Relaxed structures: CaAgCoAs2

Biaxial strain was applied to CaAgCoAs2 in the (110) plane. Positive strain is tensile. The atoms and the rest of the lattice relaxed, so that the only stress is the imposed one.

CaAgCoAs2 (I-4m2), -0.75% biaxial strain in the (110) plane, spin-polarized, not the ground state, relaxed in PBEsol (VASP):
{"group": "F222", "cell": {"a": 5.808, "b": 5.912, "c": 10.502}, "sites": [["Ag", "4d", 0.25, 0.25, 0.75], ["As", "8g", 0, 0, 0.3793], ["Ca", "4a", 0, 0, 0], ["Co", "4c", 0.25, 0.25, 0.25]]}

CaAgCoAs2 (I-4m2), -1.5% biaxial strain in the (110) plane, spin-polarized, not the ground state, relaxed in PBEsol (VASP):
{"group": "F222", "cell": {"a": 5.764, "b": 5.978, "c": 10.423}, "sites": [["Ag", "4d", 0.25, 0.25, 0.75], ["As", "8g", 0, 0, 0.379], ["Ca", "4a", 0, 0, 0], ["Co", "4c", 0.25, 0.25, 0.25]]}

CaAgCoAs2 (I-4m2), -2.25% biaxial strain in the (110) plane, spin-polarized, not the ground state, relaxed in PBEsol (VASP):
{"group": "F222", "cell": {"a": 5.72, "b": 6.05, "c": 10.343}, "sites": [["Ag", "4d", 0.25, 0.25, 0.75], ["As", "8g", 0, 0, 0.3786], ["Ca", "4a", 0, 0, 0], ["Co", "4c", 0.25, 0.25, 0.25]]}

CaAgCoAs2 (I-4m2), -2.25% biaxial strain in the (110) plane, other dimensions held, spin-polarized, not the ground state, relaxed in PBEsol (VASP):
{"group": "F222", "cell": {"a": 5.72, "b": 5.852, "c": 10.343}, "sites": [["Ag", "4d", 0.25, 0.25, 0.75], ["As", "8g", 0, 0, 0.3803], ["Ca", "4a", 0, 0, 0], ["Co", "4c", 0.25, 0.25, 0.25]]}
